ZrNi3Ge4 (Pm)

The starting structure is that of NiGe (Pnma), with 1/4 of the Ni replaced by Zr in one ordered arrangement.

How was it computed?
VASP relaxed the cell in r2SCAN, with PBE PAW potentials (Ni, Ge_d, Zr_sv), a 500 eV cutoff, Gaussian smearing of 0.1 eV. That geometry also served for RPA@r2SCAN (VASP). A copy was also relaxed with PBEsol (Quantum ESPRESSO) and the machine-learned potential MACE-MPA-0.

Computing times, on virtual CPUs of a shared Intel Xeon server
Method | k-points | One run
r2SCAN (VASP) | 6×9×7 | not given
r2SCAN (GPAW) | 6×9×7 | 5.9 min on 8 CPUs
PBEsol (Quantum ESPRESSO) | 6×9×7 | not given
RPA@r2SCAN (VASP) | n/a | not given
MACE-MPA-0 | n/a | under 1 s on 1 CPU
One run is the wall time to compute the 8-atom cell from scratch, at fixed geometry with those k-points, plus any analysis of its bands, orbitals and charges, which differs between methods. The RPA's time for a cell covers about twenty starts of its program, on the primitive cell and several k-meshes, which count as one run.

The properties listed below are for a state with no moment on Ni. The RPA's numerical error is about 5 meV per atom in a crystal with a clear gap and 15 in one without, or at times three times that, so it doesn't resolve smaller differences. Its formation energies count from magnetic elements whose own energies can be 0.1 to 0.2 eV per atom off. The density of states is a broadened average over interpolated bands, and can be 20% or more from the value at the Fermi level itself.

Where are the atoms?
The crystal is monoclinic (Pm). Its primitive cell in extended XYZ format, in Å:
8
Lattice="6.2052 0 0.2639 0 3.8075 0 0.2083 0 5.0827" pbc="T T T"
Ni 3.263 0 3.438
Ni 2.843 1.904 1.799
Ni 0.165 1.904 1.289
Ge 4.442 0 1.211
Ge 2.229 1.904 4.578
Ge 1.522 0 1.53
Ge 4.731 1.904 3.314
Zr 0.254 0 3.963

What does the calculation predict?
Method | Formation energy (eV/atom) | Volume per atom (Å³) | Bulk modulus (GPa) | Density of states at E_F (states/eV per atom)
r2SCAN | −0.230 | 14.98 | n/a | 0.44
PBEsol | −0.319 | 14.57 | n/a | 0.48
RPA@r2SCAN | −0.207 | n/a | n/a | n/a
MACE-MPA-0 | −0.278 | 15.45 | 108 | n/a

It has no band gap in r2SCAN.

What is known of its stability?
At 0 K, MACE-MPA-0 finds it unstable, with imaginary vibration in a supercell of 64 atoms (down to 50i cm⁻¹).